Relaxed structures: WS2

Sheets with different numbers of (0001) layers were taken from layered WS2, stacked as in the bulk. Each sheet stands free in vacuum, and its atoms and in-plane lattice relaxed.

WS2 (P63/mmc), relaxed in vdW-DF2 (SIESTA):
{"group": "P6_3/mmc", "cell": {"a": 3.292, "c": 12.897}, "sites": [["S", "4f", "1/3", "2/3", 0.6264], ["W", "2c", "1/3", "2/3", 0.25]]}

A sheet of WS2 (P63/mmc), 1 layer, relaxed in vdW-DF2 (SIESTA):
3
Lattice="3.2883 0 0 -1.6442 2.8478 0 0 0 16.1553" pbc="T T F"
S 0 1.899 6.482
W 1.644 0.949 8.078
S 0 1.899 9.673

A sheet of WS2 (P63/mmc), 2 layers, relaxed in vdW-DF2 (SIESTA):
6
Lattice="3.2903 0 0 -1.6451 2.8495 0 0 0 22.3527" pbc="T T F"
S 0 1.9 6.359
W 1.645 0.95 7.954
S 0 1.9 9.549
S 1.645 0.95 12.804
W 0 1.9 14.399
S 1.645 0.95 15.994

A sheet of WS2 (P63/mmc), 3 layers, relaxed in vdW-DF2 (SIESTA):
9
Lattice="3.291 0 0 -1.6455 2.8501 0 0 0 28.5501" pbc="T T F"
S 0 1.9 6.234
W 1.645 0.95 7.829
S 0 1.9 9.424
S 1.645 0.95 12.68
W 0 1.9 14.275
S 1.645 0.95 15.87
S 0 1.9 19.126
W 1.645 0.95 20.721
S 0 1.9 22.316
